Relaxed structures: MgCdZn3S5

A uniaxial stress strained MgCdZn3S5 along [1-100]. Positive strain is tensile. Indices refer to the conventional cell of the ordered crystal (R3m). The atoms and the rest of the lattice relaxed, so that the only stress is the imposed one.

MgCdZn3S5 (R3m), relaxed in PBEsol:
{"group": "R3m", "cell": {"a": 3.883, "c": 48.046}, "sites": [["Cd", "3a", 0, 0, 0.7349], ["Mg", "3a", 0, 0, 0.2658], ["S", "3a", 0, 0, 0.0467], ["S", "3a", 0, 0, 0.3168], ["S", "3a", 0, 0, 0.5175], ["S", "3a", 0, 0, 0.7871], ["S", "3a", 0, 0, 0.9142], ["Zn", "3a", 0, 0, 0.4691], ["Zn", "3a", 0, 0, 0.8659], ["Zn", "3a", 0, 0, 0.9987]]}

MgCdZn3S5 (R3m), -2% uniaxial strain along [1-100], relaxed in PBEsol:
{"group": "Cm", "cell": {"a": 6.591, "b": 3.918, "c": 16.23, "beta": 97.9}, "sites": [["Cd", "2a", 0.233, 0.5, 0.2053], ["Mg", "2a", 0.27, 0, 0.7977], ["S", "2a", 0.0087, 0.5, 0.552], ["S", "2a", 0.0497, 0, 0.1398], ["S", "2a", 0.2856, 0.5, 0.3611], ["S", "2a", 0.326, 0, 0.9501], ["S", "2a", 0.4132, 0.5, 0.742], ["Zn", "2a", 0.0047, 0, 0.9963], ["Zn", "2a", 0.3613, 0.5, 0.598], ["Zn", "2a", 0.4644, 0, 0.4076]]}

MgCdZn3S5 (R3m), -2% uniaxial strain along [1-100], relaxed in r2SCAN:
{"group": "Cm", "cell": {"a": 6.631, "b": 3.941, "c": 16.325, "beta": 97.92}, "sites": [["Cd", "2a", 0.233, 0.5, 0.2051], ["Mg", "2a", 0.27, 0, 0.7973], ["S", "2a", 0.009, 0.5, 0.5526], ["S", "2a", 0.0495, 0, 0.1391], ["S", "2a", 0.2855, 0.5, 0.3615], ["S", "2a", 0.3255, 0, 0.9489], ["S", "2a", 0.4137, 0.5, 0.743], ["Zn", "2a", 0.0045, 0, 0.9956], ["Zn", "2a", 0.3615, 0.5, 0.5988], ["Zn", "2a", 0.4646, 0, 0.4082]]}

MgCdZn3S5 (R3m), -1% uniaxial strain along [1-100], relaxed in PBEsol:
{"group": "Cm", "cell": {"a": 6.658, "b": 3.9, "c": 16.202, "beta": 97.93}, "sites": [["Cd", "2a", 0.234, 0.5, 0.2051], ["Mg", "2a", 0.2679, 0, 0.7975], ["S", "2a", 0.0132, 0.5, 0.5522], ["S", "2a", 0.0482, 0, 0.14], ["S", "2a", 0.2864, 0.5, 0.3613], ["S", "2a", 0.3212, 0, 0.9503], ["S", "2a", 0.4137, 0.5, 0.7423], ["Zn", "2a", 0.0016, 0, 0.9962], ["Zn", "2a", 0.3636, 0.5, 0.5979], ["Zn", "2a", 0.4668, 0, 0.4074]]}

MgCdZn3S5 (R3m), -1% uniaxial strain along [1-100], relaxed in r2SCAN:
{"group": "Cm", "cell": {"a": 6.699, "b": 3.923, "c": 16.298, "beta": 97.94}, "sites": [["Cd", "2a", 0.234, 0.5, 0.2048], ["Mg", "2a", 0.2677, 0, 0.7971], ["S", "2a", 0.0135, 0.5, 0.5528], ["S", "2a", 0.0479, 0, 0.1392], ["S", "2a", 0.2864, 0.5, 0.3616], ["S", "2a", 0.3208, 0, 0.9491], ["S", "2a", 0.4141, 0.5, 0.7432], ["Zn", "2a", 0.0014, 0, 0.9955], ["Zn", "2a", 0.3639, 0.5, 0.5987], ["Zn", "2a", 0.467, 0, 0.408]]}

MgCdZn3S5 (R3m), +1% uniaxial strain along [1-100], relaxed in PBEsol:
{"group": "Cm", "cell": {"a": 6.793, "b": 3.867, "c": 16.138, "beta": 98.01}, "sites": [["Cd", "2a", 0.236, 0.5, 0.2045], ["Mg", "2a", 0.2637, 0, 0.7972], ["S", "2a", 0.0212, 0.5, 0.5526], ["S", "2a", 0.0456, 0, 0.1404], ["S", "2a", 0.2877, 0.5, 0.3615], ["S", "2a", 0.3129, 0, 0.9506], ["S", "2a", 0.4145, 0.5, 0.7428], ["Zn", "2a", 0.3679, 0.5, 0.5976], ["Zn", "2a", 0.471, 0, 0.407], ["Zn", "2a", 0.4962, 0.5, 0.9959]]}

MgCdZn3S5 (R3m), +1% uniaxial strain along [1-100], relaxed in r2SCAN:
{"group": "Cm", "cell": {"a": 6.834, "b": 3.891, "c": 16.236, "beta": 98.0}, "sites": [["Cd", "2a", 0.2357, 0.5, 0.2042], ["Mg", "2a", 0.2637, 0, 0.7968], ["S", "2a", 0.0215, 0.5, 0.5531], ["S", "2a", 0.0452, 0, 0.1397], ["S", "2a", 0.288, 0.5, 0.3618], ["S", "2a", 0.3124, 0, 0.9495], ["S", "2a", 0.4148, 0.5, 0.7436], ["Zn", "2a", 0.3683, 0.5, 0.5984], ["Zn", "2a", 0.4714, 0, 0.4077], ["Zn", "2a", 0.4957, 0.5, 0.9952]]}

MgCdZn3S5 (R3m), +2% uniaxial strain along [1-100], relaxed in PBEsol:
{"group": "Cm", "cell": {"a": 6.86, "b": 3.852, "c": 16.103, "beta": 98.05}, "sites": [["Cd", "2a", 0.2364, 0.5, 0.2041], ["Mg", "2a", 0.262, 0, 0.797], ["S", "2a", 0.0252, 0.5, 0.5528], ["S", "2a", 0.044, 0, 0.1406], ["S", "2a", 0.2886, 0.5, 0.3616], ["S", "2a", 0.3089, 0, 0.9508], ["S", "2a", 0.415, 0.5, 0.743], ["Zn", "2a", 0.3702, 0.5, 0.5975], ["Zn", "2a", 0.4731, 0, 0.4068], ["Zn", "2a", 0.4933, 0.5, 0.9957]]}

MgCdZn3S5 (R3m), +2% uniaxial strain along [1-100], relaxed in r2SCAN:
{"group": "Cm", "cell": {"a": 6.902, "b": 3.876, "c": 16.201, "beta": 98.04}, "sites": [["Cd", "2a", 0.2365, 0.5, 0.2039], ["Mg", "2a", 0.2618, 0, 0.7966], ["S", "2a", 0.0252, 0.5, 0.5533], ["S", "2a", 0.0439, 0, 0.1399], ["S", "2a", 0.2888, 0.5, 0.362], ["S", "2a", 0.3087, 0, 0.9496], ["S", "2a", 0.4151, 0.5, 0.7439], ["Zn", "2a", 0.3704, 0.5, 0.5983], ["Zn", "2a", 0.4732, 0, 0.4075], ["Zn", "2a", 0.4931, 0.5, 0.995]]}

MgCdZn3S5 (R3m), +2% uniaxial strain along [1-100], other dimensions held, relaxed in PBEsol:
{"group": "Cm", "cell": {"a": 6.86, "b": 3.883, "c": 16.178, "beta": 98.13}, "sites": [["Cd", "2a", 0.236, 0.5, 0.204], ["Mg", "2a", 0.2633, 0, 0.797], ["S", "2a", 0.0229, 0.5, 0.5527], ["S", "2a", 0.0449, 0, 0.1408], ["S", "2a", 0.288, 0.5, 0.3615], ["S", "2a", 0.3111, 0, 0.9509], ["S", "2a", 0.4149, 0.5, 0.743], ["Zn", "2a", 0.3691, 0.5, 0.5975], ["Zn", "2a", 0.4717, 0, 0.4068], ["Zn", "2a", 0.4949, 0.5, 0.9959]]}

MgCdZn3S5 (R3m), +2% uniaxial strain along [1-100], other dimensions held, relaxed in r2SCAN:
{"group": "Cm", "cell": {"a": 6.902, "b": 3.907, "c": 16.275, "beta": 98.13}, "sites": [["Cd", "2a", 0.2361, 0.5, 0.2038], ["Mg", "2a", 0.2631, 0, 0.7966], ["S", "2a", 0.0229, 0.5, 0.5532], ["S", "2a", 0.0448, 0, 0.14], ["S", "2a", 0.2881, 0.5, 0.3618], ["S", "2a", 0.3109, 0, 0.9497], ["S", "2a", 0.415, 0.5, 0.7438], ["Zn", "2a", 0.3692, 0.5, 0.5983], ["Zn", "2a", 0.4719, 0, 0.4075], ["Zn", "2a", 0.4947, 0.5, 0.9952]]}
